Crystal record: Al3P5N8 (Pmm2)

Al3P5N8 was modelled from Al3B5N8 (Pmm2; itself made from BN by substitution) by replacing B by P.

Method
The geometry is from rev-vdW-DF2 (VASP, 520 eV cutoff) under symmetry constraints.

Computing times, on virtual CPUs of a shared server
Method | k-points | One run
rev-vdW-DF2 (VASP) | 12×5×3 | 2.4 min on 16 CPUs
LAK (VASP) | 12×5×3 | 7.2 min on 2 CPUs
One run is the wall time to compute the 16-atom cell from scratch, at fixed geometry with those k-points, plus any analysis of its bands, orbitals and charges, which differs between methods.

An atom moved by 1.3 Å as the cell relaxed, so its bonds may not be those that it was built with. The cell's proportions changed by 35% as it relaxed. A machine-learned potential finds that this structure, once disturbed, distorts and gains at least 356 meV per atom. The density of states is a broadened average over interpolated bands, and can be 20% or more from the value at the Fermi level itself. The formation energy's elemental references include orthorhombic P.

Properties
Method | Formation energy (eV/atom) | Volume per atom (Å³) | Density of states within 0.4 eV of E_F (states/eV per atom)
rev-vdW-DF2 | 0.019 | 11.97 | 0.26

It has no band gap in rev-vdW-DF2, and the states at the Fermi level are mainly N p and P p. Local-orbital LDA in the program SIESTA disagrees on the formation energy, giving −0.304 eV/atom.

Structure
The crystal is orthorhombic (Pmm2). Its primitive cell in extended XYZ format, in Å:
16
Lattice="3.4168 0 0 0 5.8982 0 0 0 9.5059" pbc="T T T"
P 0 0 0.909
P 1.708 0 3.152
P 0 2.949 0.621
P 1.708 2.949 2.927
P 0 2.949 5.216
N 1.708 0 0.472
N 1.708 2.949 0.04
N 0 0 2.615
N 0 2.949 2.355
N 1.708 0 4.786
N 1.708 2.949 4.645
N 0 0 7.381
N 0 2.949 6.899
Al 1.708 2.949 7.685
Al 0 0 5.544
Al 1.708 0 8.126